Relaxed structures: Ga5AlN6

One point defect at a time was put into Ga5AlN6: N vacancy (site 4 of 6); Al vacancy; Cu interstitial. The perfect cell has 48 atoms. Its lattice was held, and the atoms relaxed.

A neutral N vacancy (site 4 of 6) in Ga5AlN6 (P3m1), 48-atom cell, spin-polarized, relaxed in PBEsol (VASP):
{"group": "P3m1", "cell": {"a": 6.339, "c": 15.464}, "sites": [["Al", "1a", 0, 0, 0.1662], ["Al", "3d", 0.0013, 0.5007, 0.1668], ["Ga", "1a", 0, 0, 0.4986], ["Ga", "1a", 0, 0, 0.8337], ["Ga", "1b", "1/3", "2/3", 0.0021], ["Ga", "1b", "1/3", "2/3", 0.3371], ["Ga", "1b", "1/3", "2/3", 0.6664], ["Ga", "3d", 0.0094, 0.5047, 0.496], ["Ga", "3d", 0.3322, 0.1661, 0.3313], ["Ga", "3d", 0.3335, 0.1668, 0.665], ["Ga", "3d", 0.3336, 0.1668, 0.0025], ["Ga", "3d", 0.5002, 0.0005, 0.8339], ["N", "1a", 0, 0, 0.2884], ["N", "1a", 0, 0, 0.6246], ["N", "1a", 0, 0, 0.9607], ["N", "1b", "1/3", "2/3", 0.129], ["N", "1b", "1/3", "2/3", 0.7927], ["N", "3d", 0.0015, 0.5007, 0.6234], ["N", "3d", 0.0021, 0.5011, 0.29], ["N", "3d", 0.3327, 0.1664, 0.4569], ["N", "3d", 0.3334, 0.1667, 0.792], ["N", "3d", 0.3338, 0.1669, 0.1296], ["N", "3d", 0.5001, 0.0002, 0.9605]]}

A neutral Al vacancy in Ga5AlN6 (P3m1), 48-atom cell, spin-polarized, relaxed in PBEsol (VASP):
{"group": "P3m1", "cell": {"a": 6.339, "c": 15.464}, "sites": [["Al", "3d", 0.3388, 0.1694, 0.1673], ["Ga", "1b", "1/3", "2/3", 0.4975], ["Ga", "1b", "1/3", "2/3", 0.8348], ["Ga", "1c", "2/3", "1/3", 0.0012], ["Ga", "1c", "2/3", "1/3", 0.3324], ["Ga", "1c", "2/3", "1/3", 0.6658], ["Ga", "3d", 0.1645, 0.3289, 0.33], ["Ga", "3d", 0.166, 0.332, 0.002], ["Ga", "3d", 0.1671, 0.3341, 0.6662], ["Ga", "3d", 0.3333, 0.1666, 0.4989], ["Ga", "3d", 0.3339, 0.167, 0.8334], ["N", "1b", "1/3", "2/3", 0.3049], ["N", "1b", "1/3", "2/3", 0.6239], ["N", "1b", "1/3", "2/3", 0.9614], ["N", "1c", "2/3", "1/3", 0.1286], ["N", "1c", "2/3", "1/3", 0.4581], ["N", "1c", "2/3", "1/3", 0.7911], ["N", "3d", 0.1467, 0.2933, 0.1247], ["N", "3d", 0.166, 0.3319, 0.4575], ["N", "3d", 0.167, 0.3341, 0.7921], ["N", "3d", 0.3329, 0.1665, 0.6248], ["N", "3d", 0.3346, 0.1673, 0.9584], ["N", "3d", 0.3354, 0.1677, 0.2895]]}

A neutral Cu interstitial in Ga5AlN6 (P3m1), 48-atom cell, relaxed in PBEsol (VASP):
{"group": "P3m1", "cell": {"a": 6.339, "c": 15.464}, "sites": [["Al", "1b", "1/3", "2/3", 0.1685], ["Al", "3d", 0.3487, 0.1743, 0.1727], ["Cu", "1a", 0, 0, 0.0862], ["Ga", "1b", "1/3", "2/3", 0.4989], ["Ga", "1b", "1/3", "2/3", 0.8282], ["Ga", "1c", "2/3", "1/3", 0.3362], ["Ga", "1c", "2/3", "1/3", 0.663], ["Ga", "1c", "2/3", "1/3", 0.9999], ["Ga", "3d", 0.1665, 0.333, 0.6645], ["Ga", "3d", 0.1674, 0.3349, 0.3329], ["Ga", "3d", 0.1694, 0.3388, 0.9944], ["Ga", "3d", 0.3319, 0.166, 0.499], ["Ga", "3d", 0.3361, 0.1681, 0.8296], ["N", "1b", "1/3", "2/3", 0.2903], ["N", "1b", "1/3", "2/3", 0.6243], ["N", "1b", "1/3", "2/3", 0.9558], ["N", "1c", "2/3", "1/3", 0.1285], ["N", "1c", "2/3", "1/3", 0.4599], ["N", "1c", "2/3", "1/3", 0.7879], ["N", "3d", 0.1663, 0.3327, 0.7904], ["N", "3d", 0.1668, 0.3336, 0.4578], ["N", "3d", 0.1698, 0.3396, 0.1324], ["N", "3d", 0.3324, 0.1662, 0.6239], ["N", "3d", 0.3354, 0.1677, 0.2924], ["N", "3d", 0.339, 0.1695, 0.956]]}
